Relaxed structures: YAuAgIn

In YAuAgIn, every In atom was replaced by Mg or Al. Each began in the structure of YAuAgIn, and the atoms and the lattice relaxed within its symmetry.

YAuAgIn (F-43m), relaxed in optB86b-vdW (VASP):
{"group": "F-43m", "cell": {"a": 6.927}, "sites": [["Ag", "4c", 0.25, 0.25, 0.25], ["Au", "4d", 0.25, 0.25, 0.75], ["In", "4b", 0, 0, 0.5], ["Y", "4a", 0, 0, 0]]}

YAuAgIn (F-43m), relaxed in r2SCAN-L (VASP):
{"group": "F-43m", "cell": {"a": 6.977}, "sites": [["Ag", "4c", 0.25, 0.25, 0.25], ["Au", "4d", 0.25, 0.25, 0.75], ["In", "4b", 0, 0, 0.5], ["Y", "4a", 0, 0, 0]]}

YAuAgIn (F-43m), relaxed in revTPSS (VASP):
{"group": "F-43m", "cell": {"a": 6.887}, "sites": [["Ag", "4c", 0.25, 0.25, 0.25], ["Au", "4d", 0.25, 0.25, 0.75], ["In", "4b", 0, 0, 0.5], ["Y", "4a", 0, 0, 0]]}

YAuAgIn (F-43m), relaxed in HSE06 (our DFT code):
{"group": "F-43m", "cell": {"a": 6.956}, "sites": [["Ag", "4c", 0.25, 0.25, 0.25], ["Au", "4d", 0.25, 0.25, 0.75], ["In", "4b", 0, 0, 0.5], ["Y", "4a", 0, 0, 0]]}

YAuAgIn (F-43m), relaxed in WC (SIESTA):
{"group": "F-43m", "cell": {"a": 6.891}, "sites": [["Ag", "4c", 0.25, 0.25, 0.25], ["Au", "4d", 0.25, 0.25, 0.75], ["In", "4b", 0, 0, 0.5], ["Y", "4a", 0, 0, 0]]}

YAuAgMg (F-43m), relaxed in optB86b-vdW (VASP):
{"group": "F-43m", "cell": {"a": 6.896}, "sites": [["Ag", "4c", 0.25, 0.25, 0.25], ["Au", "4d", 0.25, 0.25, 0.75], ["Mg", "4b", 0, 0, 0.5], ["Y", "4a", 0, 0, 0]]}

YAuAgMg (F-43m), relaxed in r2SCAN-L (VASP):
{"group": "F-43m", "cell": {"a": 6.939}, "sites": [["Ag", "4c", 0.25, 0.25, 0.25], ["Au", "4d", 0.25, 0.25, 0.75], ["Mg", "4b", 0, 0, 0.5], ["Y", "4a", 0, 0, 0]]}

YAuAgMg (F-43m), relaxed in revTPSS (VASP):
{"group": "F-43m", "cell": {"a": 6.883}, "sites": [["Ag", "4c", 0.25, 0.25, 0.25], ["Au", "4d", 0.25, 0.25, 0.75], ["Mg", "4b", 0, 0, 0.5], ["Y", "4a", 0, 0, 0]]}

YAuAgMg (F-43m), relaxed in HSE06 (our DFT code):
{"group": "F-43m", "cell": {"a": 6.946}, "sites": [["Ag", "4c", 0.25, 0.25, 0.25], ["Au", "4d", 0.25, 0.25, 0.75], ["Mg", "4b", 0, 0, 0.5], ["Y", "4a", 0, 0, 0]]}

YAuAgMg (F-43m), relaxed in WC (SIESTA):
{"group": "F-43m", "cell": {"a": 6.859}, "sites": [["Ag", "4c", 0.25, 0.25, 0.25], ["Au", "4d", 0.25, 0.25, 0.75], ["Mg", "4b", 0, 0, 0.5], ["Y", "4a", 0, 0, 0]]}

YAuAgAl (F-43m), relaxed in optB86b-vdW (VASP):
{"group": "F-43m", "cell": {"a": 6.775}, "sites": [["Ag", "4c", 0.25, 0.25, 0.25], ["Al", "4b", 0, 0, 0.5], ["Au", "4d", 0.25, 0.25, 0.75], ["Y", "4a", 0, 0, 0]]}

YAuAgAl (F-43m), relaxed in r2SCAN-L (VASP):
{"group": "F-43m", "cell": {"a": 6.805}, "sites": [["Ag", "4c", 0.25, 0.25, 0.25], ["Al", "4b", 0, 0, 0.5], ["Au", "4d", 0.25, 0.25, 0.75], ["Y", "4a", 0, 0, 0]]}

YAuAgAl (F-43m), relaxed in revTPSS (VASP):
{"group": "F-43m", "cell": {"a": 6.746}, "sites": [["Ag", "4c", 0.25, 0.25, 0.25], ["Al", "4b", 0, 0, 0.5], ["Au", "4d", 0.25, 0.25, 0.75], ["Y", "4a", 0, 0, 0]]}

YAuAgAl (F-43m), relaxed in HSE06 (our DFT code):
{"group": "F-43m", "cell": {"a": 6.8}, "sites": [["Ag", "4c", 0.25, 0.25, 0.25], ["Al", "4b", 0, 0, 0.5], ["Au", "4d", 0.25, 0.25, 0.75], ["Y", "4a", 0, 0, 0]]}

YAuAgAl (F-43m), relaxed in WC (SIESTA):
{"group": "F-43m", "cell": {"a": 6.743}, "sites": [["Ag", "4c", 0.25, 0.25, 0.25], ["Al", "4b", 0, 0, 0.5], ["Au", "4d", 0.25, 0.25, 0.75], ["Y", "4a", 0, 0, 0]]}

YAuAgAl (F-43m), held on the lattice of YAuAgIn, relaxed in r2SCAN (our DFT code):
{"group": "F-43m", "cell": {"a": 6.943}, "sites": [["Ag", "4c", 0.25, 0.25, 0.25], ["Al", "4b", 0, 0, 0.5], ["Au", "4d", 0.25, 0.25, 0.75], ["Y", "4a", 0, 0, 0]]}

YAuAgAl (F-43m), held on the lattice of YAuAgIn, relaxed in PBEsol (our DFT code):
{"group": "F-43m", "cell": {"a": 6.876}, "sites": [["Ag", "4c", 0.25, 0.25, 0.25], ["Al", "4b", 0, 0, 0.5], ["Au", "4d", 0.25, 0.25, 0.75], ["Y", "4a", 0, 0, 0]]}

YAuAgAl (F-43m), held on the lattice of YAuAgIn, relaxed in optB86b-vdW (VASP):
{"group": "F-43m", "cell": {"a": 6.927}, "sites": [["Ag", "4c", 0.25, 0.25, 0.25], ["Al", "4b", 0, 0, 0.5], ["Au", "4d", 0.25, 0.25, 0.75], ["Y", "4a", 0, 0, 0]]}

YAuAgAl (F-43m), held on the lattice of YAuAgIn, relaxed in r2SCAN-L (VASP):
{"group": "F-43m", "cell": {"a": 6.977}, "sites": [["Ag", "4c", 0.25, 0.25, 0.25], ["Al", "4b", 0, 0, 0.5], ["Au", "4d", 0.25, 0.25, 0.75], ["Y", "4a", 0, 0, 0]]}

YAuAgAl (F-43m), held on the lattice of YAuAgIn, relaxed in revTPSS (VASP):
{"group": "F-43m", "cell": {"a": 6.887}, "sites": [["Ag", "4c", 0.25, 0.25, 0.25], ["Al", "4b", 0, 0, 0.5], ["Au", "4d", 0.25, 0.25, 0.75], ["Y", "4a", 0, 0, 0]]}

YAuAgAl (F-43m), held on the lattice of YAuAgIn, relaxed in HSE06 (our DFT code):
{"group": "F-43m", "cell": {"a": 6.956}, "sites": [["Ag", "4c", 0.25, 0.25, 0.25], ["Al", "4b", 0, 0, 0.5], ["Au", "4d", 0.25, 0.25, 0.75], ["Y", "4a", 0, 0, 0]]}

YAuAgAl (F-43m), held on the lattice of YAuAgIn, relaxed in WC (SIESTA):
{"group": "F-43m", "cell": {"a": 6.891}, "sites": [["Ag", "4c", 0.25, 0.25, 0.25], ["Al", "4b", 0, 0, 0.5], ["Au", "4d", 0.25, 0.25, 0.75], ["Y", "4a", 0, 0, 0]]}
